Relaxed structures: Mg2Zn4S5Te

In Mg2Zn4S5Te, every Mg atom was replaced by Ca or Cd. Each began in the structure of Mg2Zn4S5Te, and the atoms and the lattice relaxed within its symmetry.

Mg2Zn4S5Te (P3), relaxed in PBEsol (GPAW):
{"group": "P3", "cell": {"a": 6.847, "c": 6.383}, "sites": [["Mg", "1a", 0, 0, 0.0075], ["Mg", "1b", "1/3", "2/3", 0.9391], ["S", "1a", 0, 0, 0.3926], ["S", "1c", "2/3", "1/3", 0.3746], ["S", "3d", 0.3453, 0.0243, 0.8735], ["Te", "1b", "1/3", "2/3", 0.3796], ["Zn", "1c", "2/3", "1/3", 0.0076], ["Zn", "3d", 0.3374, 0.0318, 0.5095]]}

Ca2Zn4S5Te (P3), relaxed in PBEsol (GPAW):
{"group": "P3", "cell": {"a": 7.151, "c": 6.455}, "sites": [["Ca", "1a", 0, 0, 0.0161], ["Ca", "1b", "1/3", "2/3", 0.8929], ["S", "1a", 0, 0, 0.4323], ["S", "1c", "2/3", "1/3", 0.3728], ["S", "3d", 0.3643, 0.0497, 0.8681], ["Te", "1b", "1/3", "2/3", 0.3894], ["Zn", "1c", "2/3", "1/3", 0.0091], ["Zn", "3d", 0.3446, 0.0392, 0.511]]}

Cd2Zn4S5Te (P3), relaxed in PBEsol (GPAW):
{"group": "P3", "cell": {"a": 6.885, "c": 6.483}, "sites": [["Cd", "1a", 0, 0, 0.0095], ["Cd", "1b", "1/3", "2/3", 0.963], ["S", "1a", 0, 0, 0.398], ["S", "1c", "2/3", "1/3", 0.3679], ["S", "3d", 0.3519, 0.0292, 0.8653], ["Te", "1b", "1/3", "2/3", 0.39], ["Zn", "1c", "2/3", "1/3", 0.0051], ["Zn", "3d", 0.3398, 0.0349, 0.5069]]}

Cd2Zn4S5Te (P3), held on the lattice of Mg2Zn4S5Te, relaxed in r2SCAN (VASP):
{"group": "P3", "cell": {"a": 6.875, "c": 6.424}, "sites": [["Cd", "1a", 0, 0, 0.0104], ["Cd", "1b", "1/3", "2/3", 0.9589], ["S", "1a", 0, 0, 0.4014], ["S", "1c", "2/3", "1/3", 0.368], ["S", "3d", 0.3532, 0.0315, 0.8655], ["Te", "1b", "1/3", "2/3", 0.3902], ["Zn", "1c", "2/3", "1/3", 0.0059], ["Zn", "3d", 0.3406, 0.0358, 0.5062]]}

Cd2Zn4S5Te (P3), held on the lattice of Mg2Zn4S5Te, relaxed in PBEsol (GPAW):
{"group": "P3", "cell": {"a": 6.847, "c": 6.383}, "sites": [["Cd", "1a", 0, 0, 0.0088], ["Cd", "1b", "1/3", "2/3", 0.9602], ["S", "1a", 0, 0, 0.3993], ["S", "1c", "2/3", "1/3", 0.3688], ["S", "3d", 0.3522, 0.0295, 0.8665], ["Te", "1b", "1/3", "2/3", 0.3906], ["Zn", "1c", "2/3", "1/3", 0.0056], ["Zn", "3d", 0.3397, 0.0349, 0.5058]]}
